Monoclinic Sr3FeGe5O14 from first principles

The starting structure is that of Ba3FeGe5O14 (P321), with Ba replaced by Sr.

VASP relaxed the atoms and the lattice in PBE+U, with PBE PAW potentials (O, Fe_pv, Ge_d, Sr_sv), a 520 eV cutoff, Gaussian smearing of 0.05 eV, U = 5.3 eV on Fe d and 3×3×4 k-points along the computed cell's own vectors. r2SCAN was run once at that geometry, with no U, from the same starting spins. The spins are collinear and spin–orbit coupling is left out, so no moment has an orbital part. An atom's moment is the part within a sphere round it, so the atoms' moments needn't add up to the cell's. In a test, such moments on V to Ni lay typically 0.2 to 0.4 μB from measured ordered moments.

Computing times, on virtual CPUs of a shared server
Method | k-points | Work | Runs | Total CPU time
PBE+U (VASP) | 3×3×4 | 1 cell of 23 atoms, relaxed | 17 | 11 h
r2SCAN (VASP) | 3×3×4 | 1 cell of 23 atoms, fixed geometry | 1 | 66 min
A total includes any relaxation, mostly from another method's geometry, and further runs for band edges, spin states, other properties or references, whose cells and meshes can differ.

The relaxed crystal lies within 0.1 Å of the higher symmetry P321. In a test of crystals so near a higher symmetry, about one in twenty had stopped over 1 meV per atom short of its minimum. The PBE+U formation energy is against the pure elements, each relaxed by the same method but with no U on Fe. It includes the fitted corrections of Wang et al. (2021) that the Materials Project uses: −0.687 eV for each O and −2.256 eV for each Fe. In a test on known compounds, such values lay typically 0.05 eV per atom from measured enthalpies, and over 0.18 in one case of ten. It doesn't show whether the crystal is stable against other compounds.

The crystal is monoclinic (C2). Its 23-atom cell in extended XYZ format, in Å:
23
Lattice="8.3627 0 0 -4.1813 7.2199 0.0307 0 0.0223 5.2848" pbc="T T T"
O 5.786 2.27 3.551
O 3.264 1.092 3.553
O 3.506 3.864 3.541
O 1.349 0.989 1.395
O 4.306 5.554 1.332
O 6.837 0.712 1.373
O 4.182 2.401 0.998
O -2.833 6.244 3.909
O 2.656 6.52 3.931
O 0.125 1.679 3.972
O 0.001 4.832 4.305
O -0.918 6.14 1.75
O 1.604 4.962 1.753
O -0.675 3.368 1.763
Fe 4.154 7.237 5.31
Ge 0.006 4.827 2.581
Ge 4.188 2.406 2.722
Ge -2.121 7.226 2.667
Ge 3.169 5.465 2.649
Ge -1.013 1.768 2.655
Sr 5.919 4.239 5.289
Sr 0.746 7.237 5.31
Sr 1.738 2.994 0.015

Spin moments in μB, in the same order of atoms:
PBE+U: 0.00 0.00 0.00 0.02 0.02 0.02 0.00 0.02 0.02 0.02 0.00 0.00 0.00 0.00 3.74 0.00 0.00 0.01 0.01 0.01 0.00 0.00 0.00
r2SCAN: 0.00 0.00 0.00 0.03 0.04 0.04 0.00 0.03 0.04 0.04 0.00 0.00 0.00 0.00 3.68 0.00 0.00 0.01 0.00 0.00 0.00 0.00 0.00

Net spin moment of the 23-atom cell: PBE+U gives 4.00 μB, r2SCAN gives 4.05 μB
Formation energy: PBE+U gives −2.486 eV/atom
Volume: PBE+U gives 13.87 Å³ per atom

In PBE+U the state given has parallel spins, and a gap at the computed k-points. Its spins started with sizes of 5 μB on Fe. The crystal was relaxed from a start with parallel spins. No other order was tried, so the true one is left open. While the symmetry was kept, the lowest of these states had partly filled d levels and no gap. So it was relaxed again with no symmetry, which lets the d orbitals fill otherwise. That lowered it by 46 meV per atom, and gave the structure and values here. The orders weren't compared again. Any distortions of under 0.02 Å were then averaged out. The crystal started in the space group P321 and ended in C2. That change may belong to this one state at 0 K, and need not be seen in a sample.